Computed properties of AgAuBr3Cl (Cc)

AgAuBr3Cl was derived from AgAuCl4 (C2/c) by replacing 75% of the Cl by Br in an ordered pattern.

How was it computed?
r2SCAN+D3(BJ): meta-GGA DFT (our DFT code), gave the structure
HSE06+D3(BJ): hybrid DFT (our DFT code), relaxed for itself
rVV10: plane-wave DFT (our DFT code), relaxed for itself

Computing times, on virtual CPUs of a shared Intel Xeon server
Method | k-points | One run
r2SCAN+D3(BJ) (our DFT code) | 7×7×2 | 3.1 min on 1 CPU
rVV10 (our DFT code) | 7×7×2 | 3 min on 1 CPU
TASK (GPAW) | 7×7×2 | not given
HSE06+D3(BJ) (our DFT code) | 5×5×2 | 3.1 min on 2 CPUs
One run is the wall time to compute the 12-atom cell from scratch, at fixed geometry with those k-points, plus any analysis of its bands, orbitals and charges, which differs between methods. Semilocal runs correct the energies, forces and stresses of HSE06+D3(BJ) (our DFT code) for a coarse k-mesh, and a single run's time leaves them out.

The formation energy's elemental references include the Br2 molecule. HSE06+D3(BJ) (our DFT code): In tests on layered crystals, this functional made a layer's own lattice about 1% too small, and put the layers about 3% too close. The HSE06+D3(BJ) k-mesh is coarse, which can put its gap about 0.05 eV off.

Where are the atoms?
data_AgAuBr3Cl
_symmetry_space_group_name_H-M 'Cc'
_symmetry_Int_Tables_number 9
_cell_length_a 13.094
_cell_length_b 4.134
_cell_length_c 13.507
_cell_angle_alpha 90
_cell_angle_beta 117.42
_cell_angle_gamma 90
loop_
_atom_site_label
_atom_site_fract_x
_atom_site_fract_y
_atom_site_fract_z
Br1 0.3785 0.5223 0.0957
Br2 0.123 0.0071 0.4088
Br3 0.3568 0.1728 0.3474
Cl1 0.1341 0.6945 0.1463
Ag1 0.0082 0.4889 0.251
Au1 0.4994 0.5068 0.0009

What does the calculation predict?
Property | r2SCAN+D3(BJ) | HSE06+D3(BJ) | rVV10
Band gap (eV) | 0.35 | 1.25 | 0.04
Formation energy (eV/atom) | −0.499 | −0.437 | −0.502
Volume per atom (Å³) | 27.04 | 26.42 | 27.28
Bulk modulus (GPa) | n/a | n/a | 23
Harmonic-mean electron mass (m_e) | 0.805 | 0.733 | n/a
Harmonic-mean hole mass (m_e) | 0.96 | 0.83 | n/a

In r2SCAN+D3(BJ) the valence edge is mainly Br p and Ag d; the conduction edge is mainly Br p and Au d.

What is known of its stability?
At 0 K, r2SCAN+D3(BJ) finds no imaginary vibration at the zone centre.